Relaxed structures: Sn8Si7C

In Sn8Si7C, one Si atom in 14 (site 7 of 7) was replaced by Co, Ga or Bi. All runs used one cell of 32 atoms, in which the atoms and the lattice relaxed.

Co substituting for Si (site 7 of 7) in Sn8Si7C (P1), 1 in 14, relaxed in r2SCAN:
32
Lattice="0.0022 -8.0504 0.005 -9.0398 -2.0099 0.257 -0.1726 -2.0066 -10.7339" pbc="T T T"
Co -2.418 -10.045 -10.595
Sn -6.641 -8.135 -10.225
Sn -6.52 -3.956 -10.202
Sn -4.782 -6.082 -9.561
Sn -4.605 -10.024 -9.519
Sn -1.161 -8.333 -8.695
Si -8.86 -8.031 -8.736
Sn -1.194 -3.716 -8.713
Si -8.315 -4.025 -8.301
Si -3.981 -6.067 -7.048
Si -4.119 -10.03 -6.934
Si -2.829 -3.985 -6.692
Si -2.766 -8.088 -6.621
Sn -7.908 -8.033 -6.292
Sn -7.56 -4.027 -5.873
Sn -5.944 -6.227 -5.351
Sn -6.026 -9.853 -5.239
Si -1.793 -4.016 -4.578
Si -0.487 -6.046 -4.508
Si -1.835 -8.051 -4.429
Si -0.473 -1.998 -4.433
Sn -3.868 -4.008 -2.94
Si -5.273 -6.178 -2.827
Si -5.317 -1.862 -2.759
Sn -3.483 -8.045 -2.191
Sn -7.962 -8.02 -2.11
Sn -7.923 -4.057 -2.042
C -6.8 -6.072 -1.718
C -6.853 -1.977 -1.652
Sn -1.247 -6.088 -0.808
Sn -1.252 -1.953 -0.803
Si -2.735 -4.03 -0.654

Co substituting for Si (site 7 of 7) in Sn8Si7C (P1), 1 in 14, relaxed in PBEsol:
32
Lattice="0.0014 -7.9751 0.0092 -8.9681 -1.992 0.3045 -0.1148 -1.9821 -10.6826" pbc="T T T"
Co -2.269 -9.933 -10.472
Sn -6.563 -8.094 -10.145
Sn -6.409 -3.917 -10.12
Sn -4.674 -6.054 -9.482
Sn -4.46 -9.935 -9.423
Si -8.889 -7.944 -8.832
Sn -1.168 -8.288 -8.634
Sn -1.229 -3.622 -8.649
Si -8.193 -3.988 -8.218
Si -3.934 -6.021 -6.965
Si -4.082 -9.925 -6.834
Si -2.805 -3.95 -6.593
Si -2.711 -8.012 -6.521
Sn -7.933 -7.936 -6.349
Sn -7.446 -3.986 -5.78
Sn -5.894 -6.246 -5.282
Sn -6.001 -9.661 -5.163
Si -0.458 -5.996 -4.509
Si -1.743 -3.979 -4.503
Si -0.447 -1.969 -4.408
Si -1.808 -7.97 -4.333
Sn -3.827 -3.967 -2.918
Si -5.191 -6.146 -2.769
Si -5.23 -1.81 -2.705
Sn -7.832 -7.952 -2.115
Sn -3.396 -7.962 -2.09
Sn -7.774 -4.012 -2.027
C -6.722 -6.022 -1.679
C -6.766 -1.951 -1.612
Sn -1.164 -6.016 -0.827
Sn -1.171 -1.934 -0.816
Si -2.688 -3.988 -0.624

Ga substituting for Si (site 7 of 7) in Sn8Si7C (P1), 1 in 14, relaxed in r2SCAN:
32
Lattice="-0.0026 -8.1695 -0.0053 -9.1939 -2.0453 -0.0472 -0.5395 -2.0497 -10.8675" pbc="T T T"
Sn -6.985 -8.199 -10.614
Sn -6.996 -4.072 -10.602
Sn -5.168 -10.224 -9.786
Sn -5.193 -6.133 -9.804
Si -8.77 -8.172 -8.703
Sn -1.117 -8.157 -8.714
Si -8.813 -4.102 -8.732
Sn -1.13 -4.108 -8.696
Si -4.264 -10.217 -7.263
Si -4.245 -6.131 -7.282
Si -2.98 -8.177 -6.92
Si -2.988 -4.086 -6.899
Sn -7.957 -8.176 -6.29
Sn -7.99 -4.089 -6.326
Sn -6.246 -10.241 -5.598
Sn -6.238 -6.113 -5.617
Si -2.014 -8.174 -4.731
Si -2 -4.087 -4.711
Si -0.666 -6.134 -4.464
Si -0.663 -2.042 -4.464
Si -5.61 -6.126 -3.126
Si -5.634 -2.049 -3.104
Sn -4.042 -8.18 -3.036
Sn -4.016 -4.083 -2.987
Sn -8.318 -8.158 -2.242
Sn -8.317 -4.104 -2.233
C -7.088 -6.13 -1.936
C -7.115 -2.047 -1.914
Ga -2.846 -8.171 -0.782
Si -2.813 -4.085 -0.735
Sn -1.344 -6.137 -0.482
Sn -1.343 -2.037 -0.47

Ga substituting for Si (site 7 of 7) in Sn8Si7C (P1), 1 in 14, relaxed in PBEsol:
32
Lattice="-0.0014 -8.1297 -0.0015 -9.1611 -2.034 -0.035 -0.5242 -2.0346 -10.8213" pbc="T T T"
Sn -6.946 -8.158 -10.57
Sn -6.96 -4.043 -10.559
Sn -5.129 -10.169 -9.725
Sn -5.161 -6.097 -9.745
Si -8.732 -8.127 -8.673
Sn -1.121 -8.113 -8.672
Si -8.782 -4.078 -8.709
Sn -1.134 -4.088 -8.652
Si -4.241 -10.163 -7.21
Si -4.224 -6.098 -7.234
Si -2.965 -8.133 -6.869
Si -2.974 -4.063 -6.849
Sn -7.935 -8.134 -6.258
Sn -7.975 -4.065 -6.302
Sn -6.221 -10.192 -5.556
Sn -6.215 -6.074 -5.58
Si -1.992 -8.132 -4.691
Si -1.981 -4.064 -4.672
Si -0.655 -6.101 -4.429
Si -0.652 -2.03 -4.431
Si -5.586 -6.091 -3.1
Si -5.613 -2.041 -3.077
Sn -4.029 -8.139 -3.029
Sn -3.996 -4.06 -2.967
Sn -8.25 -8.115 -2.227
Sn -8.252 -4.082 -2.219
C -7.062 -6.098 -1.918
C -7.093 -2.035 -1.896
Ga -2.834 -8.132 -0.774
Si -2.799 -4.063 -0.717
Sn -1.318 -6.106 -0.5
Sn -1.316 -2.025 -0.486

Bi substituting for Si (site 7 of 7) in Sn8Si7C (P1), 1 in 14, relaxed in r2SCAN:
32
Lattice="0 -8.4015 -0.0002 -9.1355 -2.1004 -0.0437 -0.5326 -2.1005 -10.8794" pbc="T T T"
Sn -6.943 -8.345 -10.622
Sn -6.957 -4.257 -10.611
Sn -5.188 -6.298 -9.789
Sn -5.456 -10.504 -9.594
Si -8.703 -8.386 -8.667
Sn -1.061 -8.38 -8.689
Si -8.771 -4.218 -8.73
Sn -1.096 -4.224 -8.653
Si -4.224 -6.302 -7.277
Si -4.226 -10.501 -7.224
Si -2.972 -8.395 -6.939
Si -2.996 -4.207 -6.906
Sn -7.86 -8.402 -6.254
Sn -7.906 -4.201 -6.326
Sn -6.254 -10.53 -5.602
Sn -6.241 -6.274 -5.638
Si -1.967 -8.403 -4.765
Si -1.979 -4.199 -4.732
Si -0.67 -6.297 -4.472
Si -0.663 -2.104 -4.485
Sn -4.115 -8.408 -3.221
Si -5.574 -6.26 -3.138
Si -5.601 -2.143 -3.108
Sn -3.994 -4.195 -3.013
Sn -8.141 -8.39 -2.32
Sn -8.157 -4.212 -2.318
C -7.05 -6.287 -1.943
C -7.079 -2.111 -1.913
Bi -2.827 -8.403 -0.69
Si -2.836 -4.2 -0.738
Sn -1.175 -6.108 -0.478
Sn -1.176 -2.294 -0.455

Bi substituting for Si (site 7 of 7) in Sn8Si7C (P1), 1 in 14, relaxed in PBEsol:
32
Lattice="-0.0025 -8.3336 -0.003 -9.1035 -2.0861 -0.0487 -0.5366 -2.0874 -10.848" pbc="T T T"
Sn -6.94 -8.256 -10.625
Sn -6.941 -4.249 -10.606
Sn -5.151 -6.256 -9.747
Sn -5.484 -10.418 -9.537
Si -8.674 -8.324 -8.667
Sn -1.077 -8.315 -8.671
Si -8.748 -4.194 -8.734
Sn -1.115 -4.197 -8.617
Si -4.217 -10.415 -7.195
Si -4.208 -6.257 -7.24
Si -2.965 -8.333 -6.907
Si -2.998 -4.174 -6.87
Sn -7.85 -8.34 -6.253
Sn -7.893 -4.166 -6.335
Sn -6.235 -10.449 -5.578
Sn -6.226 -6.225 -5.618
Si -1.958 -8.34 -4.744
Si -1.969 -4.165 -4.712
Si -0.676 -6.249 -4.457
Si -0.658 -2.09 -4.473
Sn -4.105 -8.345 -3.22
Si -5.556 -6.207 -3.134
Si -5.581 -2.137 -3.096
Sn -3.973 -4.165 -3.007
Sn -8.085 -8.329 -2.35
Sn -8.119 -4.177 -2.328
C -7.031 -6.228 -1.95
C -7.057 -2.111 -1.912
Bi -2.846 -8.332 -0.671
Si -2.819 -4.168 -0.739
Sn -1.147 -6.064 -0.501
Sn -1.157 -2.27 -0.455
